Relaxed structures: K2GeAs2

One point defect at a time was put into K2GeAs2: K vacancy; Ge vacancy; As vacancy. The perfect cell has 30 atoms. Its lattice was held, and the atoms relaxed.

K2GeAs2 (Ibam), relaxed in r2SCAN:
{"group": "Ibam", "cell": {"a": 7.02, "b": 13.393, "c": 6.569}, "sites": [["As", "8j", 0.1718, 0.103, 0.5], ["Ge", "4a", 0, 0, 0.25], ["K", "8j", 0.1667, 0.3576, 0.5]]}

A neutral K vacancy in K2GeAs2 (Ibam), 30-atom cell, relaxed in r2SCAN:
29
Lattice="3.5102 -6.6964 -3.2846 -3.5102 -6.6964 3.2846 -7.0203 0 -13.1384" pbc="T T T"
As -5.912 -5.309 -13.156
K -4.686 -8.548 -13.066
K -5.807 -1.909 -13.096
Ge -7.071 -6.662 -11.485
K -4.533 -4.753 -10.149
K -2.36 -8.67 -9.891
As -8.237 -5.25 -9.874
As -4.737 -1.306 -9.887
As -5.819 -7.972 -9.835
As -1.203 -5.366 -9.814
Ge 0.022 -6.744 -8.215
Ge -7.042 -6.575 -8.208
K -4.72 -8.664 -6.667
As -1.19 -8.101 -6.557
K -2.326 -4.81 -6.607
As -5.721 -5.358 -6.55
Ge -7.046 -6.664 -4.95
Ge 0.02 -6.71 -4.916
As -2.274 -12.066 -3.281
K -2.352 -8.654 -3.302
As -5.81 -8.082 -3.33
As -1.248 -5.362 -3.302
K -4.685 -4.81 -3.297
K -1.17 -1.961 -3.271
As 1.223 -8.054 -3.249
Ge -0.062 -6.713 -1.631
As -1.268 -8.072 0.024
K -2.388 -4.761 0.046
K -1.041 -11.492 0.292

A neutral K vacancy in K2GeAs2 (Ibam), 30-atom cell, relaxed in PBE:
29
Lattice="3.5464 -6.7531 -3.3327 -3.5464 -6.7531 3.3327 -7.0929 0 -13.3307" pbc="T T T"
K -4.722 -8.6 -13.261
As -5.999 -5.334 -13.347
K -5.882 -1.914 -13.284
Ge -7.152 -6.714 -11.651
K -4.555 -4.811 -10.33
K -2.385 -8.751 -10.037
As -5.891 -8.049 -9.983
As -1.211 -5.405 -9.963
As -8.318 -5.279 -10.013
As -4.76 -1.349 -10.038
Ge 0.021 -6.8 -8.336
Ge -7.111 -6.631 -8.328
K -4.754 -8.735 -6.765
As -1.192 -8.18 -6.651
K -2.363 -4.858 -6.714
As -5.779 -5.403 -6.642
Ge 0.02 -6.762 -4.987
Ge -7.119 -6.729 -5.025
K -2.39 -8.719 -3.355
As -5.878 -8.162 -3.378
As -1.26 -5.394 -3.352
As -2.311 -12.152 -3.334
As 1.227 -8.127 -3.293
K -4.723 -4.858 -3.35
K -1.175 -1.971 -3.319
Ge -0.073 -6.767 -1.654
As -1.276 -8.153 0.028
K -2.433 -4.803 0.061
K -1.029 -11.593 0.336

A neutral Ge vacancy in K2GeAs2 (Ibam), 30-atom cell, spin-polarized, relaxed in r2SCAN:
{"group": "C2", "cell": {"a": 9.615, "b": 13.393, "c": 14.896, "beta": 104.98}, "sites": [["As", "4c", 0.0312, 0.3524, 0.1447], ["As", "4c", 0.0325, 0.6497, 0.6412], ["As", "4c", 0.1327, 0.1491, 0.6918], ["As", "4c", 0.1337, 0.8506, 0.1896], ["As", "4c", 0.1982, 0.8541, 0.473], ["As", "4c", 0.2027, 0.1434, 0.9715], ["Ge", "2b", 0, 0.752, 0.5], ["Ge", "4c", 0.1643, 0.2489, 0.8357], ["Ge", "4c", 0.167, 0.7508, 0.3321], ["K", "4c", 0.026, 0.606, 0.1393], ["K", "4c", 0.0302, 0.3952, 0.6387], ["K", "4c", 0.1348, 0.1083, 0.1821], ["K", "4c", 0.1394, 0.8942, 0.695], ["K", "4c", 0.1949, 0.1093, 0.4701], ["K", "4c", 0.2077, 0.8868, 0.971]]}

A neutral Ge vacancy in K2GeAs2 (Ibam), 30-atom cell, spin-polarized, relaxed in PBE:
{"group": "C2", "cell": {"a": 9.733, "b": 13.506, "c": 15.1, "beta": 105.2}, "sites": [["As", "4c", 0.0289, 0.3531, 0.1472], ["As", "4c", 0.0328, 0.6499, 0.6407], ["As", "4c", 0.1323, 0.8511, 0.1901], ["As", "4c", 0.1344, 0.1487, 0.6905], ["As", "4c", 0.1971, 0.8561, 0.4726], ["As", "4c", 0.2047, 0.1404, 0.9688], ["Ge", "2b", 0, 0.7531, 0.5], ["Ge", "4c", 0.166, 0.7515, 0.3325], ["Ge", "4c", 0.1661, 0.2481, 0.8345], ["K", "4c", 0.0249, 0.6056, 0.1385], ["K", "4c", 0.0297, 0.3957, 0.6385], ["K", "4c", 0.134, 0.1089, 0.1782], ["K", "4c", 0.1414, 0.8948, 0.695], ["K", "4c", 0.1938, 0.111, 0.4685], ["K", "4c", 0.212, 0.8836, 0.9699]]}

A neutral As vacancy in K2GeAs2 (Ibam), 30-atom cell, spin-polarized, relaxed in r2SCAN:
29
Lattice="3.5102 -6.6964 -3.2846 -3.5102 -6.6964 3.2846 -7.0203 0 -13.1384" pbc="T T T"
K -4.674 -8.62 -13.248
As -5.794 -5.202 -13.21
K -5.837 -1.79 -13.142
Ge -6.972 -6.585 -11.541
K -5.788 -11.595 -9.945
K -2.254 -8.676 -9.851
As -1.314 -5.38 -9.843
As -8.163 -5.345 -9.805
K -4.743 -4.743 -9.783
As -4.772 -1.386 -9.844
Ge -6.792 -6.895 -8.29
Ge -0.046 -6.694 -8.199
As -1.219 -8.085 -6.536
As -5.862 -5.306 -6.514
K -2.392 -4.804 -6.537
K -4.699 -8.647 -6.394
Ge -7.067 -6.718 -4.936
Ge -0.009 -6.685 -4.921
As -2.341 -11.995 -3.288
K -2.341 -8.586 -3.258
As -5.84 -8.072 -3.251
As 1.235 -8.052 -3.299
As -1.21 -5.314 -3.263
K -4.727 -4.809 -3.299
K -1.182 -1.898 -3.293
Ge 0.041 -6.681 -1.648
K -1.15 -11.457 -0.061
As -1.205 -8.022 0.001
K -2.36 -4.758 -0.027

A neutral As vacancy in K2GeAs2 (Ibam), 30-atom cell, spin-polarized, relaxed in PBE:
29
Lattice="3.5464 -6.7531 -3.3327 -3.5464 -6.7531 3.3327 -7.0929 0 -13.3307" pbc="T T T"
K -4.72 -8.699 -13.428
As -5.867 -5.235 -13.4
K -5.922 -1.788 -13.338
Ge -7.023 -6.661 -11.696
K -5.861 -11.722 -10.106
K -2.264 -8.749 -10.005
As -1.321 -5.417 -9.992
As -4.815 -1.405 -9.992
As -8.245 -5.379 -9.949
K -4.785 -4.77 -9.935
Ge -6.864 -6.943 -8.416
Ge -0.044 -6.748 -8.318
As -1.223 -8.162 -6.632
As -5.938 -5.333 -6.613
K -2.428 -4.851 -6.636
K -4.742 -8.718 -6.504
Ge -7.137 -6.776 -5.009
Ge -0.008 -6.74 -4.992
K -4.765 -4.854 -3.351
As -2.372 -12.084 -3.334
K -2.37 -8.653 -3.299
As -5.903 -8.149 -3.3
As 1.237 -8.136 -3.345
As -1.211 -5.346 -3.308
K -1.191 -1.909 -3.342
Ge 0.04 -6.742 -1.668
K -1.163 -11.553 -0.053
As -1.215 -8.099 0.003
K -2.386 -4.81 -0.005
